Relaxed structures: HfZr7N8

In HfZr7N8, a fraction x of the N atoms was replaced by C. Every composition used one cell of 16 atoms with 8 of these sites, and the atoms and the lattice relaxed.

HfZr7C3N5 (Cm), relaxed in PBEsol (Quantum ESPRESSO):
{"group": "Cm", "cell": {"a": 11.244, "b": 6.493, "c": 5.619, "beta": 109.47}, "sites": [["C", "2a", 0.1251, 0, 0.2494], ["C", "2a", 0.3748, 0.5, 0.753], ["C", "2a", 0.3758, 0, 0.7457], ["Hf", "2a", 0.4994, 0, 0.5014], ["N", "2a", 0.1235, 0.5, 0.2531], ["N", "4b", 0.1238, 0.2547, 0.7471], ["N", "4b", 0.3765, 0.247, 0.2523], ["Zr", "2a", 0.25, 0, 0.9994], ["Zr", "2a", 0.2508, 0.5, 0.9991], ["Zr", "2a", 0.4999, 0.5, 0.5001], ["Zr", "4b", 0.2503, 0.2498, 0.5003], ["Zr", "4b", 0.4997, 0.2502, 0.9997]]}

HfZr7C3N5 (Cm), relaxed in PBE (SIESTA):
{"group": "Cm", "cell": {"a": 11.364, "b": 6.563, "c": 5.68, "beta": 109.46}, "sites": [["C", "2a", 0.1252, 0, 0.2493], ["C", "2a", 0.3747, 0.5, 0.7528], ["C", "2a", 0.3759, 0, 0.7458], ["Hf", "2a", 0.4991, 0, 0.5024], ["N", "2a", 0.1235, 0.5, 0.2533], ["N", "4b", 0.1238, 0.255, 0.747], ["N", "4b", 0.3765, 0.2469, 0.2523], ["Zr", "2a", 0.2501, 0, 0.9998], ["Zr", "2a", 0.2512, 0.5, 0.998], ["Zr", "2a", 0.4998, 0.5, 0.4999], ["Zr", "4b", 0.2504, 0.2494, 0.5007], ["Zr", "4b", 0.4996, 0.2507, 0.9993]]}

HfZr7C5N3 (Cm), relaxed in PBEsol (Quantum ESPRESSO):
{"group": "Cm", "cell": {"a": 11.312, "b": 6.535, "c": 5.653, "beta": 109.39}, "sites": [["C", "2a", 0.125, 0, 0.2494], ["C", "4b", 0.1244, 0.2533, 0.7488], ["C", "4b", 0.3756, 0.2484, 0.2511], ["Hf", "2a", 0.4999, 0, 0.5004], ["N", "2a", 0.1241, 0.5, 0.2524], ["N", "2a", 0.3749, 0.5, 0.7539], ["N", "2a", 0.3759, 0, 0.7443], ["Zr", "2a", 0.2501, 0, 0.0001], ["Zr", "2a", 0.2502, 0.5, 0.9993], ["Zr", "2a", 0.4998, 0.5, 0.5002], ["Zr", "4b", 0.0004, 0.2491, 0.001], ["Zr", "4b", 0.2496, 0.2493, 0.4991]]}

HfZr7C5N3 (Cm), relaxed in PBE (SIESTA):
{"group": "Cm", "cell": {"a": 11.427, "b": 6.602, "c": 5.712, "beta": 109.39}, "sites": [["C", "2a", 0.125, 0, 0.2495], ["C", "4b", 0.1244, 0.2533, 0.7488], ["C", "4b", 0.3756, 0.2485, 0.2511], ["Hf", "2a", 0.4999, 0, 0.5007], ["N", "2a", 0.1241, 0.5, 0.2523], ["N", "2a", 0.375, 0.5, 0.7539], ["N", "2a", 0.3758, 0, 0.7444], ["Zr", "2a", 0.2499, 0, 0.0004], ["Zr", "2a", 0.2502, 0.5, 0.9991], ["Zr", "2a", 0.4999, 0.5, 0.4998], ["Zr", "4b", 0.0007, 0.2485, 0.0015], ["Zr", "4b", 0.2493, 0.2487, 0.4986]]}

HfZr7C6N2 (C2/m), relaxed in PBEsol (Quantum ESPRESSO):
{"group": "C2/m", "cell": {"a": 11.347, "b": 6.555, "c": 5.675, "beta": 109.44}, "sites": [["C", "4i", 0.1252, 0, 0.2477], ["C", "8j", 0.1244, 0.2531, 0.7488], ["Hf", "2d", 0, 0.5, 0.5], ["N", "4i", 0.1241, 0.5, 0.2552], ["Zr", "2c", 0, 0, 0.5], ["Zr", "4f", 0.25, 0.25, 0.5], ["Zr", "4g", 0, 0.2493, 0], ["Zr", "4i", 0.25, 0, 0.0003]]}

HfZr7C6N2 (C2/m), relaxed in PBE (SIESTA):
{"group": "C2/m", "cell": {"a": 11.463, "b": 6.62, "c": 5.733, "beta": 109.45}, "sites": [["C", "4i", 0.1252, 0, 0.2478], ["C", "8j", 0.1244, 0.253, 0.7488], ["Hf", "2d", 0, 0.5, 0.5], ["N", "4i", 0.1241, 0.5, 0.2553], ["Zr", "2c", 0, 0, 0.5], ["Zr", "4f", 0.25, 0.25, 0.5], ["Zr", "4g", 0, 0.2483, 0], ["Zr", "4i", 0.2498, 0, 0.0011]]}

HfZr7C8 (C2/m), relaxed in PBEsol (Quantum ESPRESSO):
{"group": "C2/m", "cell": {"a": 11.415, "b": 6.59, "c": 5.71, "beta": 109.46}, "sites": [["C", "4i", 0.1244, 0.5, 0.2514], ["C", "4i", 0.125, 0, 0.2497], ["C", "8j", 0.1244, 0.2513, 0.7489], ["Hf", "2d", 0, 0.5, 0.5], ["Zr", "2c", 0, 0, 0.5], ["Zr", "4f", 0.25, 0.25, 0.5], ["Zr", "4g", 0, 0.2502, 0], ["Zr", "4i", 0.25, 0, 0.9994]]}

HfZr7C8 (C2/m), relaxed in PBE (SIESTA):
{"group": "C2/m", "cell": {"a": 11.53, "b": 6.656, "c": 5.765, "beta": 109.48}, "sites": [["C", "4i", 0.1245, 0.5, 0.2513], ["C", "4i", 0.125, 0, 0.2497], ["C", "8j", 0.1245, 0.2512, 0.7489], ["Hf", "2d", 0, 0.5, 0.5], ["Zr", "2c", 0, 0, 0.5], ["Zr", "4f", 0.25, 0.25, 0.5], ["Zr", "4g", 0, 0.2502, 0], ["Zr", "4i", 0.25, 0, 0.9994]]}
